Relaxed structures: Mg2LaInSi

In Mg2LaInSi, one Mg atom in 10 was replaced by Zn or Pb. All runs used one cell of 25 atoms, in which the atoms and the lattice relaxed.

Mg2LaInSi (I4mm), relaxed in r2SCAN (VASP):
{"group": "I4mm", "cell": {"a": 4.46, "c": 12.016}, "sites": [["In", "2a", 0, 0, 0.3796], ["La", "2a", 0, 0, 0.9985], ["Mg", "4b", 0, 0.5, 0.231], ["Si", "2a", 0, 0, 0.5972]]}

Mg2LaInSi (I4mm), relaxed in PBEsol (VASP):
{"group": "I4mm", "cell": {"a": 4.39, "c": 12.096}, "sites": [["In", "2a", 0, 0, 0.3809], ["La", "2a", 0, 0, 0.0002], ["Mg", "4b", 0, 0.5, 0.2304], ["Si", "2a", 0, 0, 0.5953]]}

Mg2LaInSi (I4mm), relaxed in SG4 (VASP):
{"group": "I4mm", "cell": {"a": 4.379, "c": 12.143}, "sites": [["In", "2a", 0, 0, 0.3813], ["La", "2a", 0, 0, 0.0009], ["Mg", "4b", 0, 0.5, 0.2301], ["Si", "2a", 0, 0, 0.5949]]}

Zn substituting for Mg in Mg2LaInSi (I4mm), 1 in 10, relaxed in r2SCAN (VASP):
25
Lattice="6.6648 2.2222 5.9661 2.2226 -6.6695 5.9661 6.6648 2.2222 -5.9661" pbc="T T T"
Mg 6.653 0.006 -3.195
Mg 8.891 2.229 -3.188
In 6.655 2.218 -1.413
La 4.452 -0.001 0.004
La 8.887 -0.001 -0.04
Si 6.673 -2.23 1.134
Si 11.1 2.227 1.134
Mg 6.667 0.011 2.742
Mg 11.106 -0.014 2.742
Mg 6.666 -4.447 2.75
Mg 4.456 -2.231 2.771
Mg 8.887 -2.232 2.755
Mg 8.886 2.229 2.755
In 13.317 -0.064 4.48
In 8.887 -0.001 4.528
In 4.457 0.062 4.48
In 4.454 -4.442 4.554
La 11.088 -2.225 5.944
La 6.686 2.222 5.944
La 6.657 -2.223 5.971
Si 8.887 -0.001 7.146
Si 4.506 -4.46 7.169
Si 8.825 -4.434 7.169
Zn 6.666 -4.447 8.672
Mg 8.883 -2.232 8.744

Zn substituting for Mg in Mg2LaInSi (I4mm), 1 in 10, relaxed in PBEsol (VASP):
25
Lattice="6.5602 2.1865 6.0051 2.1874 -6.5614 6.0051 6.5602 2.1865 -6.0051" pbc="T T T"
Mg 6.549 -0.002 -3.212
Mg 8.759 2.202 -3.213
In 6.552 2.182 -1.413
La 0.03 0.002 0.012
La 4.384 -0.005 0.023
La 8.747 -0.001 -0.022
Si 6.566 -2.189 1.122
Si 10.928 2.188 1.122
Mg 6.561 -4.375 2.762
Mg 4.385 -2.186 2.793
Mg 8.745 -2.191 2.767
Mg 6.558 0.02 2.754
Mg 10.936 -0.022 2.754
Mg 8.749 2.189 2.767
In 13.104 -0.094 4.526
In 4.39 0.093 4.526
In 4.382 -4.37 4.592
In 8.747 -0.001 4.577
La 6.55 -2.183 6.028
La 10.904 -2.19 6.017
Si 4.434 -4.389 7.183
Si 8.688 -4.361 7.183
Si 8.747 -0.001 7.176
Zn 6.561 -4.375 8.679
Mg 8.735 -2.204 8.797

Zn substituting for Mg in Mg2LaInSi (I4mm), 1 in 10, relaxed in SG4 (VASP):
25
Lattice="6.5415 2.1804 6.0296 2.1808 -6.5422 6.0296 6.5415 2.1804 -6.0296" pbc="T T T"
Mg 6.531 -0.003 -3.226
Mg 8.735 2.199 -3.231
La 0.03 0.003 0.023
La 4.372 -0.006 0.029
La 8.722 0 -0.015
Si 6.546 -2.182 1.124
Si 10.898 2.181 1.124
Mg 6.542 -4.362 2.769
Mg 4.372 -2.178 2.803
Mg 8.719 -2.182 2.774
Mg 6.538 0.022 2.762
Mg 10.906 -0.023 2.762
Mg 8.725 2.181 2.774
In 4.37 -4.36 4.614
In 8.714 -4.363 4.614
In 13.067 -0.1 4.551
In 8.722 0 4.603
In 4.377 0.099 4.551
La 6.53 -2.175 6.059
La 10.872 -2.184 6.053
Si 4.418 -4.374 7.205
Si 8.665 -4.349 7.205
Si 8.722 0 7.203
Zn 6.542 -4.362 8.705
Mg 8.709 -2.2 8.828

Pb substituting for Mg in Mg2LaInSi (I4mm), 1 in 10, relaxed in r2SCAN (VASP):
25
Lattice="6.7066 2.2107 6.1538 2.2347 -6.6295 6.1538 6.7066 2.2107 -6.1538" pbc="T T T"
Mg 6.718 0.021 -3.381
Mg 8.957 2.225 -3.33
In 6.733 2.187 -1.521
In 6.686 -2.019 -1.396
La 8.942 0.001 0.025
La 4.442 0.07 0.03
Si 6.841 2.222 1.07
Si 6.7 -2.208 1.228
Si 11.184 2.21 1.228
Mg 4.459 -2.229 2.772
Mg 8.93 -2.211 2.844
Mg 6.707 0.026 2.846
Mg 11.177 -0.024 2.846
Mg 8.953 2.213 2.844
Mg 6.706 -4.419 2.862
In 4.444 -4.396 4.633
In 8.942 0.001 4.686
In 4.491 -0.189 4.758
La 11.185 -2.213 6.14
La 6.735 -2.278 6.183
Si 4.336 -4.43 7.223
Si 8.942 0.001 7.319
Mg 8.926 -2.222 8.978
Pb 6.706 -4.419 9.116
La 8.933 -4.414 12.294

Pb substituting for Mg in Mg2LaInSi (I4mm), 1 in 10, relaxed in PBEsol (VASP):
25
Lattice="6.5829 2.1803 6.1897 2.1951 -6.5435 6.1897 6.5829 2.1803 -6.1897" pbc="T T T"
Mg 6.59 0.024 -3.413
Mg 8.797 2.182 -3.356
In 6.614 2.155 -1.511
In 6.564 -1.983 -1.393
La 8.778 -0.001 0.051
La 4.36 0.063 0.051
Si 6.672 2.188 1.07
Si 6.593 -2.187 1.211
Si 10.962 2.185 1.211
Mg 4.382 -2.206 2.777
Mg 6.584 -4.363 2.873
Mg 8.782 -2.187 2.856
Mg 6.582 0.01 2.852
Mg 10.973 -0.012 2.852
Mg 8.773 2.185 2.856
In 4.358 -4.337 4.679
In 8.778 -0.001 4.723
In 4.408 -0.2 4.797
La 6.612 -2.246 6.24
La 10.987 -2.187 6.186
La 15.346 -2.178 6.186
Si 4.3 -4.37 7.26
Si 8.778 -0.001 7.336
Mg 8.758 -2.184 9.023
Pb 6.584 -4.363 9.171

Pb substituting for Mg in Mg2LaInSi (I4mm), 1 in 10, relaxed in SG4 (VASP):
25
Lattice="6.5639 2.176 6.2074 2.1892 -6.5314 6.2074 6.5639 2.176 -6.2074" pbc="T T T"
Mg 6.571 0.023 -3.422
Mg 8.77 2.175 -3.371
In 6.596 2.152 -1.508
In 6.546 -1.985 -1.395
La 8.752 -0.001 0.055
La 4.349 0.06 0.057
Si 6.645 2.183 1.074
Si 6.574 -2.183 1.209
Si 10.931 2.181 1.209
Mg 4.37 -2.202 2.786
Mg 6.565 -4.355 2.877
Mg 8.759 -2.184 2.859
Mg 6.565 0.007 2.855
Mg 10.94 -0.01 2.855
Mg 8.746 2.181 2.859
In 4.345 -4.331 4.699
In 8.752 -0.001 4.741
In 4.395 -0.194 4.812
La 10.958 -2.182 6.21
La 15.3 -2.176 6.21
La 6.591 -2.239 6.264
Si 4.296 -4.361 7.282
Si 8.752 -0.001 7.354
Mg 8.735 -2.178 9.044
Pb 6.565 -4.355 9.192
